Relaxed structures: Ba2Zr2N5

In Ba2Zr2N5, every Ba atom was replaced by Ca or Sr. Each began in the structure of Ba2Zr2N5, and the atoms and the lattice relaxed within its symmetry.

Ba2Zr2N5 (P4/mmm), relaxed in LDA (GPAW):
{"group": "P4/mmm", "cell": {"a": 4.115, "c": 8.881}, "sites": [["Ba", "1a", 0, 0, 0], ["Ba", "1b", 0, 0, 0.5], ["N", "1c", 0.5, 0.5, 0], ["N", "4i", 0, 0.5, 0.286], ["Zr", "2h", 0.5, 0.5, 0.2277]]}

Ba2Zr2N5 (P4/mmm), relaxed in SG4 (VASP):
{"group": "P4/mmm", "cell": {"a": 4.145, "c": 8.959}, "sites": [["Ba", "1a", 0, 0, 0], ["Ba", "1b", 0, 0, 0.5], ["N", "1c", 0.5, 0.5, 0], ["N", "4i", 0, 0.5, 0.2873], ["Zr", "2h", 0.5, 0.5, 0.2282]]}

Ba2Zr2N5 (P4/mmm), relaxed in r2SCAN+rVV10 (VASP):
{"group": "P4/mmm", "cell": {"a": 4.174, "c": 9.042}, "sites": [["Ba", "1a", 0, 0, 0], ["Ba", "1b", 0, 0, 0.5], ["N", "1c", 0.5, 0.5, 0], ["N", "4i", 0, 0.5, 0.2855], ["Zr", "2h", 0.5, 0.5, 0.2265]]}

Ca2Zr2N5 (P4/mmm), unstable to distortion according to a learned potential, relaxed in PBEsol (VASP):
{"group": "P4/mmm", "cell": {"a": 3.975, "c": 8.57}, "sites": [["Ca", "1a", 0, 0, 0], ["Ca", "1b", 0, 0, 0.5], ["N", "1c", 0.5, 0.5, 0], ["N", "4i", 0, 0.5, 0.3147], ["Zr", "2h", 0.5, 0.5, 0.2411]]}

Ca2Zr2N5 (P4/mmm), unstable to distortion according to a learned potential, relaxed in LDA (GPAW):
{"group": "P4/mmm", "cell": {"a": 3.924, "c": 8.462}, "sites": [["Ca", "1a", 0, 0, 0], ["Ca", "1b", 0, 0, 0.5], ["N", "1c", 0.5, 0.5, 0], ["N", "4i", 0, 0.5, 0.3157], ["Zr", "2h", 0.5, 0.5, 0.2416]]}

Ca2Zr2N5 (P4/mmm), unstable to distortion according to a learned potential, relaxed in SG4 (VASP):
{"group": "P4/mmm", "cell": {"a": 3.974, "c": 8.561}, "sites": [["Ca", "1a", 0, 0, 0], ["Ca", "1b", 0, 0, 0.5], ["N", "1c", 0.5, 0.5, 0], ["N", "4i", 0, 0.5, 0.3144], ["Zr", "2h", 0.5, 0.5, 0.2411]]}

Sr2Zr2N5 (P4/mmm), unstable to distortion according to a learned potential, relaxed in PBEsol (VASP):
{"group": "P4/mmm", "cell": {"a": 4.064, "c": 8.743}, "sites": [["N", "1c", 0.5, 0.5, 0], ["N", "4i", 0, 0.5, 0.3002], ["Sr", "1a", 0, 0, 0], ["Sr", "1b", 0, 0, 0.5], ["Zr", "2h", 0.5, 0.5, 0.2345]]}

Sr2Zr2N5 (P4/mmm), unstable to distortion according to a learned potential, relaxed in LDA (GPAW):
{"group": "P4/mmm", "cell": {"a": 4.017, "c": 8.634}, "sites": [["N", "1c", 0.5, 0.5, 0], ["N", "4i", 0, 0.5, 0.3006], ["Sr", "1a", 0, 0, 0], ["Sr", "1b", 0, 0, 0.5], ["Zr", "2h", 0.5, 0.5, 0.2347]]}

Sr2Zr2N5 (P4/mmm), unstable to distortion according to a learned potential, relaxed in SG4 (VASP):
{"group": "P4/mmm", "cell": {"a": 4.063, "c": 8.734}, "sites": [["N", "1c", 0.5, 0.5, 0], ["N", "4i", 0, 0.5, 0.3], ["Sr", "1a", 0, 0, 0], ["Sr", "1b", 0, 0, 0.5], ["Zr", "2h", 0.5, 0.5, 0.2345]]}

Sr2Zr2N5 (P4/mmm), unstable to distortion according to a learned potential, relaxed in r2SCAN+rVV10 (VASP):
{"group": "P4/mmm", "cell": {"a": 4.085, "c": 8.788}, "sites": [["N", "1c", 0.5, 0.5, 0], ["N", "4i", 0, 0.5, 0.2988], ["Sr", "1a", 0, 0, 0], ["Sr", "1b", 0, 0, 0.5], ["Zr", "2h", 0.5, 0.5, 0.2335]]}

Ca2Zr2N5 (P4/mmm), held on the lattice of Ba2Zr2N5, relaxed in r2SCAN (VASP):
{"group": "P4/mmm", "cell": {"a": 4.184, "c": 9.083}, "sites": [["Ca", "1a", 0, 0, 0], ["Ca", "1b", 0, 0, 0.5], ["N", "1c", 0.5, 0.5, 0], ["N", "4i", 0, 0.5, 0.2984], ["Zr", "2h", 0.5, 0.5, 0.2323]]}

Ca2Zr2N5 (P4/mmm), held on the lattice of Ba2Zr2N5, relaxed in PBEsol (VASP):
{"group": "P4/mmm", "cell": {"a": 4.149, "c": 8.97}, "sites": [["Ca", "1a", 0, 0, 0], ["Ca", "1b", 0, 0, 0.5], ["N", "1c", 0.5, 0.5, 0], ["N", "4i", 0, 0.5, 0.3012], ["Zr", "2h", 0.5, 0.5, 0.2345]]}

Ca2Zr2N5 (P4/mmm), held on the lattice of Ba2Zr2N5, relaxed in LDA (GPAW):
{"group": "P4/mmm", "cell": {"a": 4.115, "c": 8.881}, "sites": [["Ca", "1a", 0, 0, 0], ["Ca", "1b", 0, 0, 0.5], ["N", "1c", 0.5, 0.5, 0], ["N", "4i", 0, 0.5, 0.3015], ["Zr", "2h", 0.5, 0.5, 0.2348]]}

Ca2Zr2N5 (P4/mmm), held on the lattice of Ba2Zr2N5, relaxed in SG4 (VASP):
{"group": "P4/mmm", "cell": {"a": 4.145, "c": 8.958}, "sites": [["Ca", "1a", 0, 0, 0], ["Ca", "1b", 0, 0, 0.5], ["N", "1c", 0.5, 0.5, 0], ["N", "4i", 0, 0.5, 0.3011], ["Zr", "2h", 0.5, 0.5, 0.2344]]}
